Relaxed structures: Ir2Cu3Al5

One point defect at a time was put into Ir2Cu3Al5: Al vacancy (next to 5 Al, 4 Cu and 2 Ir); Al-on-Ir antisite; Ir interstitial. The perfect cell has 30 atoms. Its lattice was held, and the atoms relaxed.

Ir2Cu3Al5 (C2/m), relaxed in r2SCAN+D3(BJ):
{"group": "C2/m", "cell": {"a": 11.791, "b": 4.083, "c": 6.983, "beta": 123.65}, "sites": [["Al", "2d", 0, 0.5, 0.5], ["Al", "4i", 0.1232, 0.5, 0.2489], ["Al", "4i", 0.1556, 0, 0.8488], ["Cu", "2a", 0, 0, 0], ["Cu", "4i", 0.2491, 0.5, 0.7397], ["Ir", "4i", 0.1057, 0, 0.4457]]}

A neutral Al vacancy (next to 5 Al, 4 Cu and 2 Ir) in Ir2Cu3Al5 (C2/m), 30-atom cell, relaxed in r2SCAN:
29
Lattice="-3.9068 0 5.8318 5.9523 -6.1591 0.0013 5.9523 6.1591 0.0013" pbc="T T T"
Cu 5.952 -6.127 0.009
Cu 5.952 -2.085 0.009
Cu 5.93 2.053 0.032
Al 3.496 -2.048 0.887
Al 9.449 -0.005 0.888
Al 6.548 -4.106 1.499
Cu 7.884 -2.026 1.549
Cu 1.932 -0.027 1.547
Al 6.434 0.01 1.473
Cu 7.932 2.053 1.525
Al 6.434 4.096 1.473
Ir 5.446 -2.05 2.611
Ir -0.506 -0.003 2.61
Ir 5.509 2.053 2.634
Al 3.998 0.064 2.826
Al 3.998 4.042 2.826
Al 4.001 -4.106 2.935
Ir 2.543 -2.043 3.244
Ir 8.496 -0.01 3.245
Ir 2.532 2.053 3.268
Al 1.517 -4.106 4.289
Cu 0.084 -2.036 4.309
Cu 6.036 -0.017 4.31
Cu 0.103 2.053 4.261
Al 1.564 0.004 4.379
Al 1.564 4.102 4.379
Al 4.473 2.053 4.942
Al 4.479 -2.047 4.966
Al -1.474 -0.006 4.965

A neutral Al vacancy (next to 5 Al, 4 Cu and 2 Ir) in Ir2Cu3Al5 (C2/m), 30-atom cell, relaxed in PBEsol:
29
Lattice="-3.877 0 5.8157 5.9228 -6.1502 0.0119 5.9228 6.1502 0.0119" pbc="T T T"
Cu 5.923 -6.122 0.017
Cu 5.923 -2.078 0.017
Cu 5.885 2.05 0.05
Al 3.493 -2.05 0.882
Al 9.415 0 0.894
Al 6.521 -4.1 1.477
Al 6.41 0.01 1.462
Cu 7.892 2.05 1.545
Al 6.41 4.091 1.462
Cu 7.848 -2.024 1.569
Cu 1.926 -0.026 1.557
Ir 5.433 -2.048 2.623
Ir -0.49 -0.002 2.612
Ir 5.492 2.05 2.648
Al 3.985 0.062 2.824
Al 3.985 4.038 2.824
Al 3.987 -4.1 2.931
Ir 2.531 -2.04 3.233
Ir 8.454 -0.01 3.245
Ir 2.513 2.05 3.26
Al 1.52 -4.1 4.318
Cu 0.09 -2.032 4.291
Cu 6.013 -0.018 4.303
Cu 0.103 2.05 4.259
Al 1.566 0.004 4.395
Al 1.566 4.096 4.395
Al 4.44 2.05 4.947
Al 4.463 -2.059 4.977
Al -1.459 0.009 4.965

A neutral Al vacancy (next to 5 Al, 4 Cu and 2 Ir) in Ir2Cu3Al5 (C2/m), 30-atom cell, relaxed in r2SCAN+D3(BJ):
29
Lattice="-3.8703 0 5.8129 5.8956 -6.1241 0.0006 5.8956 6.1241 0.0006" pbc="T T T"
Cu 5.898 -6.094 0.005
Cu 5.898 -2.072 0.005
Cu 5.86 2.041 0.036
Al 3.466 -2.034 0.879
Al 9.361 -0.007 0.879
Al 6.369 0.009 1.441
Al 6.369 4.073 1.441
Al 6.485 -4.083 1.458
Cu 7.818 -2.017 1.536
Cu 1.922 -0.024 1.536
Cu 7.861 2.041 1.513
Ir 5.405 -2.04 2.602
Ir -0.49 -0.002 2.602
Ir 5.464 2.041 2.63
Al 3.961 0.061 2.821
Al 3.961 4.022 2.821
Al 3.963 -4.083 2.921
Ir 2.511 -2.031 3.227
Ir 8.406 -0.01 3.228
Ir 2.495 2.041 3.249
Al 1.508 -4.083 4.308
Cu 0.075 -2.023 4.298
Cu 5.971 -0.018 4.299
Cu 0.088 2.041 4.268
Al 1.551 0.005 4.39
Al 1.551 4.078 4.39
Al 4.421 2.041 4.926
Al 4.441 -2.055 4.954
Al -1.454 0.013 4.953

A neutral Al-on-Ir antisite in Ir2Cu3Al5 (C2/m), 30-atom cell, relaxed in r2SCAN:
30
Lattice="-3.9068 0 5.8318 5.9523 -6.1591 0.0013 5.9523 6.1591 0.0013" pbc="T T T"
Cu 5.97 -2.044 0.001
Cu 0.018 -0.009 0
Al 3.544 2.053 0.788
Al 3.513 -2.049 0.895
Al 9.465 -0.004 0.897
Al 6.342 -4.106 1.339
Al 6.456 0.016 1.512
Al 6.456 4.09 1.512
Cu 7.919 -2.134 1.58
Cu 1.966 0.081 1.579
Cu 7.876 2.053 1.561
Ir 5.463 -2.083 2.585
Ir -0.489 0.03 2.584
Ir 5.289 2.053 2.656
Al 3.986 -4.106 2.932
Al 4.04 -0.077 2.865
Al 4.04 4.183 2.865
Ir 2.551 -2.039 3.238
Ir 8.504 -0.014 3.239
Al 2.517 2.053 3.207
Al 1.556 -4.106 4.31
Cu 0.073 -2.066 4.314
Cu 6.026 0.013 4.315
Cu 0.122 2.053 4.266
Al 1.492 -0.061 4.424
Al 1.492 4.167 4.424
Al 4.495 -2.06 4.955
Al -1.458 0.007 4.953
Al 4.623 2.053 5.063
Cu 2.121 2.053 5.74

A neutral Al-on-Ir antisite in Ir2Cu3Al5 (C2/m), 30-atom cell, relaxed in PBEsol:
30
Lattice="-3.877 0 5.8157 5.9228 -6.1502 0.0119 5.9228 6.1502 0.0119" pbc="T T T"
Cu 5.939 -2.04 0.012
Cu 0.016 -0.01 0
Al 3.542 2.05 0.79
Al 3.509 -2.046 0.893
Al 9.432 -0.004 0.905
Al 6.306 -4.1 1.324
Al 6.429 0.013 1.496
Al 6.429 4.087 1.496
Cu 7.883 -2.132 1.596
Cu 1.96 0.082 1.584
Cu 7.838 2.05 1.584
Ir 5.452 -2.081 2.602
Ir -0.471 0.031 2.59
Ir 5.289 2.05 2.666
Al 3.972 -4.1 2.936
Al 4.025 -0.073 2.869
Al 4.025 4.173 2.869
Ir 2.534 -2.033 3.227
Ir 8.457 -0.017 3.239
Al 2.493 2.05 3.199
Al 1.558 -4.1 4.326
Cu 0.081 -2.063 4.298
Cu 6.004 0.013 4.31
Cu 0.129 2.05 4.253
Al 1.492 -0.06 4.446
Al 1.492 4.16 4.446
Al -1.455 0.004 4.949
Al 4.468 -2.054 4.961
Al 4.596 2.05 5.067
Cu 2.12 2.05 5.738

A neutral Al-on-Ir antisite in Ir2Cu3Al5 (C2/m), 30-atom cell, relaxed in r2SCAN+D3(BJ):
30
Lattice="-3.8703 0 5.8129 5.8956 -6.1241 0.0006 5.8956 6.1241 0.0006" pbc="T T T"
Cu 5.913 -2.034 0.001
Cu 0.017 -0.007 0
Al 3.512 2.041 0.789
Al 3.479 -2.035 0.889
Al 9.375 -0.007 0.889
Al 6.283 -4.083 1.32
Al 6.392 0.014 1.477
Al 6.392 4.069 1.477
Cu 7.85 -2.122 1.568
Cu 1.954 0.081 1.567
Cu 7.809 2.041 1.551
Ir 5.419 -2.07 2.58
Ir -0.477 0.028 2.579
Ir 5.261 2.041 2.644
Al 3.949 -4.083 2.922
Al 4 -0.07 2.86
Al 4 4.153 2.86
Ir 2.516 -2.025 3.224
Ir 8.412 -0.016 3.224
Al 2.474 2.041 3.191
Al 1.543 -4.083 4.319
Cu 0.066 -2.052 4.304
Cu 5.962 0.011 4.304
Cu 0.113 2.041 4.259
Al 1.482 -0.058 4.432
Al 1.482 4.14 4.432
Al 4.45 -2.048 4.941
Al -1.446 0.007 4.94
Al 4.569 2.041 5.042
Cu 2.101 2.041 5.719

A neutral Ir interstitial in Ir2Cu3Al5 (C2/m), 30-atom cell, relaxed in r2SCAN:
31
Lattice="-3.9068 0 5.8318 5.9523 -6.1591 0.0013 5.9523 6.1591 0.0013" pbc="T T T"
Ir 4.391 0 0.523
Al 3.455 -2.247 0.896
Al 9.458 0 0.863
Al 3.455 2.247 0.896
Al 6.449 -4.106 1.499
Cu 7.921 -2.052 1.544
Cu 7.921 2.052 1.544
Al 6.449 4.106 1.499
Cu 1.923 0 1.558
Al 6.604 0 1.608
Ir -0.526 0 2.55
Ir 5.427 -2.052 2.576
Ir 5.427 2.052 2.576
Al 4.01 -4.113 2.944
Al 4.01 4.113 2.944
Al 3.971 0 3.005
Ir 2.552 -2.087 3.25
Ir 2.552 2.087 3.25
Ir 8.537 0 3.252
Al 1.557 0 4.177
Al 1.525 -4.121 4.335
Cu 0.094 -2.064 4.302
Cu 6.035 0 4.302
Cu 0.094 2.064 4.302
Al 1.525 4.121 4.335
Al 4.49 -2.037 4.946
Al -1.504 0 4.91
Al 4.49 2.037 4.946
Cu 2.073 -2.121 5.832
Cu 8.005 0 5.813
Cu 2.073 2.121 5.832

A neutral Ir interstitial in Ir2Cu3Al5 (C2/m), 30-atom cell, relaxed in PBEsol:
31
Lattice="-3.877 0 5.8157 5.9228 -6.1502 0.0119 5.9228 6.1502 0.0119" pbc="T T T"
Ir 4.356 0 0.543
Al 3.459 -2.267 0.889
Al 9.431 0 0.875
Al 3.459 2.267 0.889
Al 6.413 -4.099 1.474
Al 6.413 4.099 1.474
Cu 7.883 -2.05 1.565
Cu 1.914 0 1.571
Al 6.586 0 1.57
Cu 7.883 2.05 1.565
Ir 5.417 -2.047 2.591
Ir -0.508 0 2.559
Ir 5.417 2.047 2.591
Al 3.995 -4.109 2.954
Al 3.958 0 3.014
Al 3.995 4.109 2.954
Ir 2.534 -2.087 3.236
Ir 2.534 2.087 3.236
Ir 8.485 0 3.252
Al 1.565 0 4.192
Cu 0.101 -2.058 4.286
Cu 6.016 0 4.295
Cu 0.101 2.058 4.286
Al 1.526 -4.11 4.365
Al 1.526 4.11 4.365
Al 4.462 -2.029 4.95
Al -1.505 0 4.911
Al 4.462 2.029 4.95
Cu 2.073 -2.097 5.824
Cu 7.973 0 5.819
Cu 2.073 2.097 5.824

A neutral Ir interstitial in Ir2Cu3Al5 (C2/m), 30-atom cell, relaxed in r2SCAN+D3(BJ):
31
Lattice="-3.8703 0 5.8129 5.8956 -6.1241 0.0006 5.8956 6.1241 0.0006" pbc="T T T"
Ir 4.346 0 0.527
Al 3.429 -2.246 0.887
Al 9.372 0 0.858
Al 3.429 2.246 0.887
Al 6.379 -4.084 1.46
Cu 7.851 -2.04 1.533
Cu 7.851 2.04 1.533
Al 6.379 4.084 1.46
Cu 1.905 0 1.554
Al 6.552 0 1.57
Ir -0.514 0 2.55
Ir 5.388 -2.041 2.571
Ir 5.388 2.041 2.571
Al 3.97 -4.091 2.937
Al 3.97 4.091 2.937
Al 3.934 0 2.996
Ir 2.516 -2.078 3.232
Ir 8.441 0 3.238
Ir 2.516 2.078 3.232
Al 1.547 0 4.175
Cu 0.086 -2.052 4.292
Cu 5.972 0 4.289
Cu 0.086 2.052 4.292
Al 1.514 -4.096 4.356
Al 1.514 4.096 4.356
Al 4.444 -2.023 4.929
Al -1.5 0 4.899
Al 4.444 2.023 4.929
Cu 2.056 -2.101 5.809
Cu 7.925 0 5.795
Cu 2.056 2.101 5.809
